Monoclinic SiSbTe3 from first principles

SiSbTe3 was derived from GeSbTe3 (P21/m) by replacing Ge by Si.

The geometry is from r2SCAN+rVV10 (our DFT code, 500 eV cutoff) under symmetry constraints. Single-point runs followed with the hybrid HSE12+SOC (our DFT code). Values from rVV10 (our DFT code) follow a separate relaxation.

Computing times, on virtual CPUs of a shared Intel Xeon server
Method | k-points | One run
r2SCAN+rVV10 (our DFT code) | 4×7×3 | 1.8 min on 1 CPU
rVV10 (our DFT code) | 4×7×3 | 77 s on 1 CPU
SCAN (VASP) | 4×7×3 | not given
HSE06 (our DFT code) | 4×7×3 | 1.7 min on 4 CPUs
HSE12+SOC (our DFT code) | 4×7×3 | 4.4 min on 16 CPUs
One run is the wall time to compute the 10-atom cell from scratch, at fixed geometry with those k-points, plus any analysis of its bands, orbitals and charges, which differs between methods.

HSE12+SOC tends to make a metal's bands too wide and its moments too large, so a GGA is often nearer to measurement. HSE12 is a refit of the screened hybrid HSE06, with more exact exchange. The density of states is a broadened average over interpolated bands, and can be 20% or more from the value at the Fermi level itself.

The crystal is monoclinic (P21/m). Its primitive cell in POSCAR format:
SiSbTe3
1.0
7.1119 0 0.2096
0 4.0226 0
-0.3352 0 10.3142
Si Sb Te
2 2 6
Direct
0.0924 0.75 0.1998
0.9076 0.25 0.8002
0.4169 0.75 0.8256
0.5831 0.25 0.1744
0.0639 0.75 0.6598
0.9361 0.25 0.3402
0.4002 0.75 0.347
0.5998 0.25 0.653
0.7741 0.75 0.9889
0.2259 0.25 0.0111

Property | r2SCAN+rVV10 | rVV10 | HSE12+SOC
Formation energy (eV/atom) | 0.006 | 0.035 | n/a
Volume per atom (Å³) | 29.54 | 31.20 | n/a
Bulk modulus (GPa) | n/a | 31 | n/a
Density of states at E_F (states/eV per atom) | 0.44 | 0.50 | 0.35
Shear modulus (GPa) | n/a | 9 | n/a

It has no band gap in r2SCAN+rVV10, and the states at the Fermi level are mainly Te p. It has none in HSE06 or HSE12+SOC either. With 6×9×4 k-points in place of 4×7×3, r2SCAN+rVV10 gives a density of states at E_F of 0.38 states/eV per atom.

A sample of this composition has been made, with a cell that fits R-3 (Luo et al., 2020).

At 0 K, r2SCAN+rVV10 finds no imaginary vibration at the zone centre.